Computed properties of Y2Zn4Al3Ga (C222)

This crystal was built from YZn2Ga2 (I4/mmm) by replacing 75% of the Ga by Al in an ordered pattern.

How was it computed?
r2SCAN: meta-GGA DFT, gave the structure
PBEsol: plane-wave DFT, relaxed for itself
MACE-MPA-0: machine-learned potential, relaxed for itself

Computing times, on virtual CPUs of a shared AMD EPYC server
Method | k-points | One run
r2SCAN | 7×6×7 | 1.7 min on 1 CPU
PBEsol | 7×6×7 | 51 s on 1 CPU
r2SCAN+rVV10 | 7×6×7 | 58 s on 1 CPU
MACE-MPA-0 | n/a | under 1 s on 1 CPU
One run is the wall time to compute the 10-atom cell from scratch, at fixed geometry with those k-points, plus any analysis of its bands, orbitals and charges, which differs between methods.

The density of states is a broadened average over interpolated bands, and can be 20% or more from the value at the Fermi level itself.

What does the calculation predict?
Property | r2SCAN | PBEsol | MACE-MPA-0
Formation energy (eV/atom) | −0.477 | −0.438 | −0.413
Volume per atom (Å³) | 18.05 | 17.73 | 18.56
Bulk modulus (GPa) | n/a | 89 | 86
Density of states within 0.4 eV of E_F (states/eV per atom) | 0.25 | 0.26 | n/a
Shear modulus (GPa) | n/a | 56 | 50
Debye temperature from elasticity (K) | n/a | 404 | 384

It has no band gap in r2SCAN.

What is known of its stability?
At 0 K, r2SCAN finds no imaginary vibration at the zone centre.

Where are the atoms?
The crystal is orthorhombic (C222). Its primitive cell in extended XYZ format, in Å:
10
Lattice="4.0691 4.0691 0 4.0549 -4.0549 0 -2.0345 -2.0345 -5.471" pbc="T T T"
Zn 2.027 -2.029 -1.187
Zn 6.09 -2.019 -1.187
Zn 4.054 -4.055 -4.284
Zn 4.063 0.007 -4.284
Al 2.024 -4.058 -2.736
Al 2.031 0.004 -2.736
Al -0.004 -2.031 -2.736
Ga 4.058 -2.024 -2.736
Y 4.053 -4.053 0
Y 4.064 0.005 0